Crystal record: MgCd2Zn3O6 (P3m1)

The starting structure is that of ZnO (P6_3mc), with 1/3 of the Zn replaced by Cd and 1/6 of the Zn replaced by Mg in one ordered arrangement.

How was it computed?
LDA: plane-wave DFT (GPAW), gave the structure
HSE06: hybrid DFT (VASP), at the LDA geometry
MACE-MPA-0: machine-learned potential, relaxed for itself

Computing times, on virtual CPUs of a shared server
Method | k-points | One run
LDA (GPAW) | 8×8×2 | 3.5 min on 2 CPUs
HSE06 (VASP) | 5×5×1 | not given
MACE-MPA-0 | n/a | under 1 s on 1 CPU
One run is the wall time to compute the 12-atom cell from scratch, at fixed geometry with those k-points, plus any analysis of its bands, orbitals and charges, which differs between methods.

Where are the atoms?
The crystal is trigonal, P3m1 (No. 156), with a = 3.271 Å, c = 16.254 Å. Its sites are O 1b (1/3, 2/3, 0.7146), 1c (2/3, 1/3, 0.8688), 1b (1/3, 2/3, 0.3680), 1c (2/3, 1/3, 0.5605), 1b (1/3, 2/3, 0.0231), 1c (2/3, 1/3, 0.2152); Mg 1c (2/3, 1/3, 0.6793); Zn 1b (1/3, 2/3, 0.8326), 1c (2/3, 1/3, 0.9875), 1c (2/3, 1/3, 0.3326); Cd 1b (1/3, 2/3, 0.5011), 1b (1/3, 2/3, 0.1562). Mg has 4 O at 1.93 to 1.97 Å; Zn has 4 O at 1.91 to 1.98 Å; Cd has 4 O at 2.12 to 2.16 Å.

What is known of its stability?
At 0 K, MACE-MPA-0 finds no imaginary vibration in a supercell of 48 atoms.

What does the calculation predict?
Method | Band gap (eV) | Formation energy (eV/atom) | Volume per atom (Å³) | Bulk modulus (GPa)
LDA | 0.21 | −1.698 | 12.55 | n/a
HSE06 | 1.65 | n/a | n/a | n/a
MACE-MPA-0 | n/a | −1.595 | 13.80 | 108

The LDA gap is so narrow that the bands may be crossed or inverted.